In2GaAl2P3Sb2 (Cm)

This crystal was built from Ga3Al2P3Sb2 (Imm2; itself made from GaP by substitution) by replacing 66.7% of the Ga by In in an ordered pattern.

We optimised the atoms and lattice with plane-wave HSE06, keeping the symmetry. For comparison we relaxed it with r2SCAN and the machine-learned potential MACE-MPA-0.

Computing times, on virtual CPUs of a shared Intel Xeon server
Method | k-points | One run
HSE06 | 4×4×4 | 4.5 min on 2 CPUs
r2SCAN | 6×6×6 | 3.9 min on 2 CPUs
r2SCAN+D3(BJ) | 6×6×6 | 3.9 min on 1 CPU
MACE-MPA-0 | n/a | under 1 s on 1 CPU
One run is the wall time to compute the 10-atom cell from scratch, at fixed geometry with those k-points, plus any analysis of its bands, orbitals and charges, which differs between methods. Semilocal runs correct the energies, forces and stresses of HSE06 for a coarse k-mesh, and a single run's time leaves them out.

Spin-orbit coupling is left out of the properties listed below, though the crystal holds Sb. The formation energy's elemental references include orthorhombic P. The HSE06 k-mesh is coarse, which can put its gap about 0.05 eV off.

Property | HSE06 | r2SCAN | MACE-MPA-0
Band gap (eV) | 1.00 | 0.73 | n/a
Formation energy (eV/atom) | −0.377 | −0.388 | −0.287
Volume per atom (Å³) | 25.61 | 25.66 | 26.02
Bulk modulus (GPa) | n/a | n/a | 66
Harmonic-mean hole mass (m_e) | n/a | 0.29 | n/a

In HSE06 the gap is nearly direct. PBEsol in a DFT program disagrees on the band gap, giving 0.30 eV.

At 0 K, HSE06 finds no imaginary vibration at the zone centre.

The crystal is monoclinic (Cm). Its primitive cell in fractional coordinates:
a, b, c = 4.156, 5.884, 11.086 Å; α, β, γ = 74.4°, 100.8°, 90°
Al 0.0907 0.9292 0.1814
Al 0.9084 0.1108 0.8168
P 0.5906 0.1428 0.1812
P 0.9999 0.7779 0.9998
P 0.4033 0.3328 0.8067
Ga 0.3103 0.6582 0.6207
In 0.6927 0.2739 0.3854
In 0.4975 0.5222 0.9949
Sb 0.8097 0.9271 0.6194
Sb 0.1969 0.575 0.3938

Al has 3 P at 2.38 to 2.44 and 1 Sb at 2.66 Å; Ga has 1 P at 2.38 and 3 Sb at 2.61 to 2.65 Å.